Crystal record: V4TaC5 (I4/m)

This crystal was built from Hf4TaC5 (I4/m) by replacing Hf by V.

Structure relaxed by r2SCAN in our DFT code. Also run on that structure: the hybrid HSE06 (our DFT code). Relaxed separately: PBEsol (our DFT code) and the machine-learned potential PET-OMat-S.

Computing times, on virtual CPUs of a shared Intel Xeon server
Method | k-points | One run
r2SCAN (our DFT code) | 9×9×9 | 64 s on 1 CPU
r2SCAN (GPAW) | 9×9×9 | not given
PBEsol (our DFT code) | 9×9×9 | 51 s on 1 CPU
MS0 (VASP) | 9×9×9 | not given
r2SCAN+SOC (our DFT code) | 9×9×9 | 88 s on 2 CPUs
HISS (our DFT code) | 9×9×9 | 70 s on 8 CPUs
HSE06 (our DFT code) | 9×9×9 | 62 s on 8 CPUs
PET-OMat-S | n/a | under 1 s on 1 CPU
PBEsol+DMFT (w2dynamics) | 10×10×10 | not given
One run is the wall time to compute the 10-atom cell from scratch, at fixed geometry with those k-points, plus any analysis of its bands, orbitals and charges, which differs between methods. DMFT's k-points and times are for primitive cells, which can have fewer atoms, and one run covers its bands and all the iterations of its loop.

The formation energy's elemental references include diamond-cubic C. HSE06 tends to make a metal's bands too wide and its moments too large, so a GGA is often nearer to measurement. The density of states is a broadened average over interpolated bands, and can be 20% or more from the value at the Fermi level itself.

data_V4TaC5
_symmetry_space_group_name_H-M 'I4/m'
_symmetry_Int_Tables_number 87
_cell_length_a 6.677
_cell_length_b 6.677
_cell_length_c 4.232
_cell_angle_alpha 90
_cell_angle_beta 90
_cell_angle_gamma 90
loop_
_atom_site_label
_atom_site_fract_x
_atom_site_fract_y
_atom_site_fract_z
C1 0 0 0.5
C2 0.3069 0.1003 0
V1 0.1975 0.4047 0
Ta1 0 0 0

Formation energy (eV/atom): r2SCAN gives −0.591, PBEsol gives −0.529, PET-OMat-S gives −0.478
Volume per atom (Å³): r2SCAN gives 9.43, PBEsol gives 9.25, PET-OMat-S gives 9.52
Bulk modulus (GPa): PET-OMat-S gives 277
Density of states at E_F (states/eV per atom): r2SCAN gives 0.54, HSE06 gives 0.41, PBEsol gives 0.54
Highest phonon at Γ (cm⁻¹): PBEsol gives 756, PET-OMat-S gives 727

It has no band gap in r2SCAN, and the states at the Fermi level are mainly V d. It has none in HISS or HSE06 either. Dynamical mean-field theory (PBEsol+DMFT in w2dynamics; U = 4.9 eV and J = 0.64 eV on V d) describes the paramagnet at 600 K. Such results depend on U and J. The paramagnet is a Fermi liquid. It has a mass enhancement of 1.2 and no large unscreened d moment.

At 0 K, PBEsol finds no imaginary vibration at the zone centre.